Computed properties of BiLiOS (P4/nmm)

BiLiOS was built from LaAgOS (P4/nmm) by replacing Ag by Li, then replacing La by Bi.

We optimised the atoms and lattice with plane-wave PBE+D3(BJ) in VASP, keeping the symmetry. We then ran the hybrid HSE06 (our DFT code) and r2SCAN (our DFT code) on the result. For comparison we relaxed it with LDA (our DFT code).

Computing times, on virtual CPUs of a shared Intel Xeon (Granite Rapids) server
Method | k-points | One run
PBE+D3(BJ) (VASP) | 10×10×5 | not given
LDA (our DFT code) | 10×10×5 | 20 s on 1 CPU
r2SCAN (our DFT code) | 10×10×5 | 29 s on 1 CPU
HSE06 (our DFT code) | 5×5×3 | 65 s on 2 CPUs
One run is the wall time to compute the 8-atom cell from scratch, at fixed geometry with those k-points, plus any analysis of its bands, orbitals and charges, which differs between methods.

The HSE06 k-mesh misses a band edge, which was reached by a step of 0.13 eV along the PBE+D3(BJ) bands. Spin-orbit coupling is left out of the properties listed below, though the crystal holds Bi. The formation energy's elemental references include the S8 molecule. In LDA, the valence edge lies off the points of symmetry and was only roughly located, which at times puts the hole mass 10% or more off.

The crystal is tetragonal (P4/nmm). Its primitive cell in fractional coordinates:
a, b, c = 3.891, 3.891, 8.454 Å; α, β, γ = 90°, 90°, 90°
O 0 0 0
O 0.5 0.5 0
S 0 0.5 0.335
S 0.5 0 0.665
Li 0.5 0.5 0.5
Li 0 0 0.5
Bi 0 0.5 0.8495
Bi 0.5 0 0.1505

Bi has 4 O at 2.32 Å.

Property | Method and value
Band gap (eV) | PBE+D3(BJ) gives 1.60, HSE06 gives 2.39, r2SCAN gives 1.97, LDA gives 1.49
Formation energy (eV/atom) | PBE+D3(BJ) gives −1.251, LDA gives −1.314
Volume per atom (Å³) | PBE+D3(BJ) gives 16.00, LDA gives 15.57
Bulk modulus (GPa) | PBE+D3(BJ) gives 74, LDA gives 79
Harmonic-mean electron mass (m_e) | PBE+D3(BJ) gives 0.276, r2SCAN gives 0.282, LDA gives 0.260
Harmonic-mean hole mass (m_e) | LDA gives 0.86
Shear modulus (GPa) | PBE+D3(BJ) gives 41, LDA gives 43

In PBE+D3(BJ) the gap is nearly direct; the valence edge is mainly S p; the conduction edge is mainly Bi p.

At 0 K, PBE+D3(BJ) finds no imaginary vibration at the zone centre.